Computed properties of HfSc2Cu3Al6 (C2/m)

This crystal was derived from HfCuAl2 (P4/mmm) by replacing 66.7% of the Hf by Sc in an ordered pattern.

Structure relaxed by r2SCAN in our DFT code. Relaxed separately: PBEsol (our DFT code), the machine-learned potential PET-MAD-S 1.6 and optPBE-vdW (VASP).

Computing times, on virtual CPUs of a shared AMD EPYC server
Method | k-points | One run
r2SCAN (our DFT code) | 6×6×4 | 69 s on 1 CPU
PBEsol (our DFT code) | 6×6×4 | 50 s on 1 CPU
optPBE-vdW (VASP) | 6×6×4 | not given
r2SCAN+SOC (our DFT code) | 6×6×4 | 92 s on 2 CPUs
PET-MAD-S 1.6 | n/a | under 1 s on 1 CPU
One run is the wall time to compute the 12-atom cell from scratch, at fixed geometry with those k-points, plus any analysis of its bands, orbitals and charges, which differs between methods.

optPBE-vdW is a nonlocal van der Waals functional whose exchange was fitted to molecular dimers. The density of states is a broadened average over interpolated bands, and can be 20% or more from the value at the Fermi level itself.

data_HfSc2Cu3Al6
_symmetry_space_group_name_H-M 'C2/m'
_symmetry_Int_Tables_number 12
_cell_length_a 9.775
_cell_length_b 5.665
_cell_length_c 6.94
_cell_angle_alpha 90
_cell_angle_beta 90.01
_cell_angle_gamma 90
loop_
_atom_site_label
_atom_site_fract_x
_atom_site_fract_y
_atom_site_fract_z
Al1 0.083 0.2494 0.1665
Al2 0.25 0.25 0.5
Cu1 0.1658 0 0.8328
Cu2 0 0.5 0.5
Sc1 0.3339 0 0.1656
Hf1 0 0 0.5

Property | r2SCAN | PBEsol | PET-MAD-S 1.6 | optPBE-vdW
Formation energy (eV/atom) | −0.386 | −0.377 | −0.372 | −0.378
Volume per atom (Å³) | 16.01 | 15.78 | 15.91 | 16.48
Bulk modulus (GPa) | n/a | 107 | 95 | n/a
Density of states within 0.4 eV of E_F (states/eV per atom) | 0.42 | 0.45 | n/a | 0.47
Shear modulus (GPa) | n/a | 73 | 66 | n/a
Debye temperature from elasticity (K) | n/a | 482 | 458 | n/a

It has no band gap in r2SCAN.

At 0 K, r2SCAN finds no imaginary vibration at the zone centre. Its r2SCAN energy of mixing from HfCuAl2 and ScCuAl2 in the P4/mmm structure is −4 meV/atom.